Computed properties of SnPtSe4 (Imma)

The starting structure is that of SnS2 (Fd-3m), with S replaced by Se and half of the Sn replaced by Pt in one ordered arrangement.

The geometry is from PBE (VASP, 450 eV cutoff) under symmetry constraints. Single-point runs followed with the hybrid HSE06@PBE (GPAW) and r2SCAN (VASP). Values from the machine-learned potential PET-OMat-S follow a separate relaxation.

Computing times, on virtual CPUs of a shared server
Method | k-points | One run
PBE (VASP) | 5×5×5 | not given
r2SCAN (VASP) | 5×5×5 | not given
HSE06@PBE (GPAW) | 3×3×3 | 4.8 min on 4 CPUs
PET-OMat-S | n/a | under 1 s on 1 CPU
One run is the wall time to compute the 12-atom cell from scratch, at fixed geometry with those k-points, plus any analysis of its bands, orbitals and charges, which differs between methods.

Spin-orbit coupling is left out of the properties listed below, though the crystal holds Pt.

The crystal is orthorhombic (Imma). Its primitive cell in extended XYZ format, in Å:
12
Lattice="-3.7924 3.9007 5.3776 3.7924 -3.9007 5.3776 3.7924 3.9007 -5.3776" pbc="T T T"
Se 1.859 1.95 -0.144
Se 0 4.164 2.666
Se 1.934 -1.95 5.233
Se 3.792 3.638 -2.711
Se 1.934 1.95 5.522
Se 3.792 -0.263 2.711
Se 1.859 5.851 0.144
Se 0 0.263 8.089
Sn 0 0 5.378
Sn 3.792 0 0
Pt 1.896 -1.95 2.689
Pt 1.896 1.95 -2.689

Sn has 6 Se at 2.72 to 2.75 Å; Pt has 6 Se at 2.54 Å.

Property | Method and value
Band gap (eV) | PBE gives 0.35, HSE06@PBE gives 0.94, r2SCAN gives 0.56
Formation energy (eV/atom) | PBE gives −0.379, PET-OMat-S gives −0.388
Volume per atom (Å³) | PBE gives 26.52, PET-OMat-S gives 26.45
Bulk modulus (GPa) | PET-OMat-S gives 35
Harmonic-mean electron mass (m_e) | PBE gives 0.377
Harmonic-mean hole mass (m_e) | PBE gives 0.56

In PBE the gap is indirect; the valence edge is mainly Se p; the conduction edge is mainly Pt d and Se p.

At 0 K, PBE finds no imaginary vibration at the zone centre.